Relaxed structures: In2AlPSb2

In In2AlPSb2, one Al atom in 5 was replaced by Si, Ge or Pb. All runs used one cell of 30 atoms, in which the atoms and the lattice relaxed.

In2AlPSb2 (I-4m2), relaxed in r2SCAN+rVV10 (our DFT code):
{"group": "I-4m2", "cell": {"a": 4.366, "c": 18.603}, "sites": [["Al", "2a", 0, 0, 0], ["In", "4e", 0, 0, 0.3254], ["P", "2c", 0, 0.5, 0.25], ["Sb", "4f", 0, 0.5, 0.5815]]}

Si substituting for Al in In2AlPSb2 (I-4m2), 1 in 5, relaxed in r2SCAN (our DFT code):
{"group": "I-4", "cell": {"a": 9.808, "c": 18.758}, "sites": [["Al", "8g", 0.1029, 0.7005, 0.4983], ["In", "4e", 0, 0, 0.3257], ["In", "8g", 0.0963, 0.7005, 0.1752], ["In", "8g", 0.1016, 0.7003, 0.8249], ["P", "2d", 0, 0.5, 0.75], ["P", "8g", 0.1018, 0.2002, 0.2513], ["Sb", "4f", 0, 0.5, 0.0817], ["Sb", "8g", 0.0965, 0.2019, 0.5813], ["Sb", "8g", 0.0981, 0.1959, 0.9195], ["Si", "2a", 0, 0, 0]]}

Si substituting for Al in In2AlPSb2 (I-4m2), 1 in 5, relaxed in PBEsol (our DFT code):
{"group": "I-4", "cell": {"a": 9.756, "c": 18.681}, "sites": [["Al", "8g", 0.1035, 0.7007, 0.4981], ["In", "4e", 0, 0, 0.3254], ["In", "8g", 0.0958, 0.7005, 0.1754], ["In", "8g", 0.1014, 0.7003, 0.8247], ["P", "2d", 0, 0.5, 0.75], ["P", "8g", 0.1021, 0.2003, 0.2514], ["Sb", "4f", 0, 0.5, 0.0818], ["Sb", "8g", 0.0958, 0.2022, 0.5817], ["Sb", "8g", 0.0981, 0.1955, 0.9194], ["Si", "2a", 0, 0, 0]]}

Si substituting for Al in In2AlPSb2 (I-4m2), 1 in 5, relaxed in r2SCAN+rVV10 (our DFT code):
{"group": "I-4", "cell": {"a": 9.768, "c": 18.677}, "sites": [["Al", "8g", 0.1031, 0.7005, 0.4982], ["In", "4e", 0, 0, 0.3256], ["In", "8g", 0.0962, 0.7006, 0.1753], ["In", "8g", 0.1015, 0.7003, 0.8248], ["P", "2d", 0, 0.5, 0.75], ["P", "8g", 0.1018, 0.2002, 0.2514], ["Sb", "4f", 0, 0.5, 0.0817], ["Sb", "8g", 0.0964, 0.202, 0.5814], ["Sb", "8g", 0.0981, 0.1958, 0.9194], ["Si", "2a", 0, 0, 0]]}

Si substituting for Al in In2AlPSb2 (I-4m2), 1 in 5, relaxed in LDA (CP2K):
{"group": "I-4", "cell": {"a": 9.682, "c": 18.515}, "sites": [["Al", "8g", 0.1033, 0.7007, 0.4982], ["In", "4e", 0, 0, 0.3257], ["In", "8g", 0.0959, 0.7004, 0.1751], ["In", "8g", 0.1015, 0.7003, 0.825], ["P", "2d", 0, 0.5, 0.75], ["P", "8g", 0.102, 0.2003, 0.2514], ["Sb", "4f", 0, 0.5, 0.0816], ["Sb", "8g", 0.0961, 0.202, 0.5815], ["Sb", "8g", 0.0983, 0.1961, 0.9193], ["Si", "2a", 0, 0, 0]]}

Ge substituting for Al in In2AlPSb2 (I-4m2), 1 in 5, relaxed in r2SCAN (our DFT code):
{"group": "I-4", "cell": {"a": 9.827, "c": 18.764}, "sites": [["Al", "8g", 0.1, 0.7004, 0.4988], ["Ge", "2a", 0, 0, 0], ["In", "4e", 0, 0, 0.3257], ["In", "8g", 0.0981, 0.6997, 0.1752], ["In", "8g", 0.102, 0.6998, 0.8246], ["P", "2d", 0, 0.5, 0.75], ["P", "8g", 0.1003, 0.2, 0.2507], ["Sb", "4f", 0, 0.5, 0.0818], ["Sb", "8g", 0.0988, 0.2007, 0.5813], ["Sb", "8g", 0.1004, 0.2018, 0.9176]]}

Ge substituting for Al in In2AlPSb2 (I-4m2), 1 in 5, relaxed in PBEsol (our DFT code):
{"group": "I-4", "cell": {"a": 9.775, "c": 18.694}, "sites": [["Al", "8g", 0.1007, 0.7007, 0.4985], ["Ge", "2a", 0, 0, 0], ["In", "4e", 0, 0, 0.3254], ["In", "8g", 0.0975, 0.6998, 0.1755], ["In", "8g", 0.1019, 0.6998, 0.8245], ["P", "2d", 0, 0.5, 0.75], ["P", "8g", 0.1008, 0.2, 0.2509], ["Sb", "4f", 0, 0.5, 0.0821], ["Sb", "8g", 0.0979, 0.2011, 0.5817], ["Sb", "8g", 0.1004, 0.2012, 0.9176]]}

Ge substituting for Al in In2AlPSb2 (I-4m2), 1 in 5, relaxed in r2SCAN+rVV10 (our DFT code):
{"group": "I-4", "cell": {"a": 9.786, "c": 18.684}, "sites": [["Al", "8g", 0.1002, 0.7004, 0.4988], ["Ge", "2a", 0, 0, 0], ["In", "4e", 0, 0, 0.3256], ["In", "8g", 0.098, 0.6998, 0.1753], ["In", "8g", 0.102, 0.6999, 0.8245], ["P", "2d", 0, 0.5, 0.75], ["P", "8g", 0.1004, 0.2, 0.2508], ["Sb", "4f", 0, 0.5, 0.0819], ["Sb", "8g", 0.0987, 0.2008, 0.5814], ["Sb", "8g", 0.1003, 0.2017, 0.9175]]}

Ge substituting for Al in In2AlPSb2 (I-4m2), 1 in 5, relaxed in LDA (CP2K):
{"group": "I-4", "cell": {"a": 9.699, "c": 18.528}, "sites": [["Al", "8g", 0.1007, 0.7006, 0.4985], ["Ge", "2a", 0, 0, 0], ["In", "4e", 0, 0, 0.3257], ["In", "8g", 0.0973, 0.6998, 0.1752], ["In", "8g", 0.102, 0.6999, 0.8247], ["P", "2d", 0, 0.5, 0.75], ["P", "8g", 0.1008, 0.2001, 0.251], ["Sb", "4f", 0, 0.5, 0.0818], ["Sb", "8g", 0.098, 0.201, 0.5815], ["Sb", "8g", 0.1004, 0.2013, 0.9176]]}

Pb substituting for Al in In2AlPSb2 (I-4m2), 1 in 5, relaxed in r2SCAN (our DFT code):
{"group": "I-4", "cell": {"a": 9.896, "c": 18.835}, "sites": [["Al", "8g", 0.092, 0.701, 0.4996], ["In", "4e", 0, 0, 0.3255], ["In", "8g", 0.1016, 0.6967, 0.1761], ["In", "8g", 0.1046, 0.698, 0.8236], ["P", "2d", 0, 0.5, 0.75], ["P", "8g", 0.0971, 0.1991, 0.2493], ["Pb", "2a", 0, 0, 0], ["Sb", "4f", 0, 0.5, 0.082], ["Sb", "8g", 0.104, 0.1974, 0.5813], ["Sb", "8g", 0.1079, 0.2194, 0.9118]]}

Pb substituting for Al in In2AlPSb2 (I-4m2), 1 in 5, relaxed in PBEsol (our DFT code):
{"group": "I-4", "cell": {"a": 9.839, "c": 18.772}, "sites": [["Al", "8g", 0.0927, 0.7012, 0.4991], ["In", "4e", 0, 0, 0.3253], ["In", "8g", 0.1008, 0.6969, 0.1764], ["In", "8g", 0.1047, 0.6981, 0.8233], ["P", "2d", 0, 0.5, 0.75], ["P", "8g", 0.0976, 0.1992, 0.2496], ["Pb", "2a", 0, 0, 0], ["Sb", "4f", 0, 0.5, 0.0825], ["Sb", "8g", 0.103, 0.1979, 0.5816], ["Sb", "8g", 0.1076, 0.2186, 0.9119]]}

Pb substituting for Al in In2AlPSb2 (I-4m2), 1 in 5, relaxed in r2SCAN+rVV10 (our DFT code):
{"group": "I-4", "cell": {"a": 9.854, "c": 18.752}, "sites": [["Al", "8g", 0.092, 0.7009, 0.4995], ["In", "4e", 0, 0, 0.3255], ["In", "8g", 0.1015, 0.6968, 0.1762], ["In", "8g", 0.1049, 0.6981, 0.8234], ["P", "2d", 0, 0.5, 0.75], ["P", "8g", 0.097, 0.1991, 0.2494], ["Pb", "2a", 0, 0, 0], ["Sb", "4f", 0, 0.5, 0.0821], ["Sb", "8g", 0.104, 0.1974, 0.5814], ["Sb", "8g", 0.1077, 0.2194, 0.9117]]}

Pb substituting for Al in In2AlPSb2 (I-4m2), 1 in 5, relaxed in LDA (CP2K):
{"group": "I-4", "cell": {"a": 9.756, "c": 18.596}, "sites": [["Al", "8g", 0.094, 0.7011, 0.499], ["In", "4e", 0, 0, 0.3256], ["In", "8g", 0.1001, 0.6972, 0.1761], ["In", "8g", 0.1046, 0.6983, 0.8237], ["P", "2d", 0, 0.5, 0.75], ["P", "8g", 0.0981, 0.1993, 0.2499], ["Pb", "2a", 0, 0, 0], ["Sb", "4f", 0, 0.5, 0.0821], ["Sb", "8g", 0.1021, 0.1984, 0.5814], ["Sb", "8g", 0.1066, 0.2161, 0.9127]]}
